Relaxed structures: AgAuF4

In AgAuF4, one Ag atom in 4 was replaced by Na or Zn. All runs used one cell of 24 atoms, in which the atoms and the lattice relaxed.

Na substituting for Ag in AgAuF4 (I4/mcm), 1 in 4, relaxed in LDA (VASP):
{"group": "C222", "cell": {"a": 7.797, "b": 10.507, "c": 7.799}, "sites": [["Ag", "2a", 0, 0, 0], ["Ag", "2c", 0, 0.5, 0.5], ["Ag", "2d", 0, 0, 0.5], ["Au", "4k", 0.25, 0.25, 0.2474], ["Au", "4k", 0.25, 0.25, 0.7515], ["F", "8l", 0.0722, 0.1199, 0.7499], ["F", "8l", 0.0737, 0.3811, 0.7508], ["F", "8l", 0.2489, 0.381, 0.0709], ["F", "8l", 0.2496, 0.3802, 0.4249], ["Na", "2b", 0, 0.5, 0]]}

Zn substituting for Ag in AgAuF4 (I4/mcm), 1 in 4, relaxed in LDA (VASP):
{"group": "C222", "cell": {"a": 7.692, "b": 10.433, "c": 7.708}, "sites": [["Ag", "2a", 0, 0, 0], ["Ag", "2c", 0, 0.5, 0.5], ["Ag", "2d", 0, 0, 0.5], ["Au", "4k", 0.25, 0.25, 0.2488], ["Au", "4k", 0.25, 0.25, 0.7636], ["F", "8l", 0.0623, 0.1208, 0.7566], ["F", "8l", 0.0757, 0.392, 0.7708], ["F", "8l", 0.225, 0.3893, 0.0707], ["F", "8l", 0.2403, 0.3815, 0.433], ["Zn", "2b", 0, 0.5, 0]]}
